NbZrTaSe6 (P3m1)

This crystal was built from HfZrTiO6 (P3m1; itself made from HfO2 by substitution) by replacing Hf by Nb, then replacing Ti by Ta, then replacing O by Se.

VASP relaxed the cell in PBE, with PBE PAW potentials (Se, Zr_sv, Nb_sv, Ta_pv), a 520 eV cutoff, Gaussian smearing of 0.1 eV. That geometry also served for r2SCAN (VASP).

Computing times, on virtual CPUs of a shared server
Method | k-points | One run
PBE (VASP) | 9×9×3 | 4 min on 1 CPU
r2SCAN (VASP) | 9×9×3 | 5.2 min on 2 CPUs
One run is the wall time to compute the 9-atom cell from scratch, at fixed geometry with those k-points, plus any analysis of its bands, orbitals and charges, which differs between methods.

A machine-learned potential finds that this structure, once disturbed, distorts and gains at least 182 meV per atom. The density of states is a broadened average over interpolated bands, and can be 20% or more from the value at the Fermi level itself.

The crystal is trigonal (P3m1). Its primitive cell in extended XYZ format, in Å:
9
Lattice="4.7752 0 0 -2.3876 4.1354 0 0 0 9.6767" pbc="T T T"
Se 0 0 6.79
Se 2.388 1.378 8.842
Se 2.388 1.378 3.59
Se 0 2.757 6.129
Se 0 2.757 0.806
Se 0 0 2.842
Ta 2.388 1.378 6.113
Zr 0 0 0.022
Nb 0 2.757 3.573

Method | Formation energy (eV/atom) | Volume per atom (Å³) | Density of states at E_F (states/eV per atom)
PBE | −0.588 | 21.23 | 0.40
r2SCAN | n/a | n/a | 0.33

It has no band gap in PBE. The machine-learned potential SevenNet-0 has no result, as it relaxes the crystal to another structure.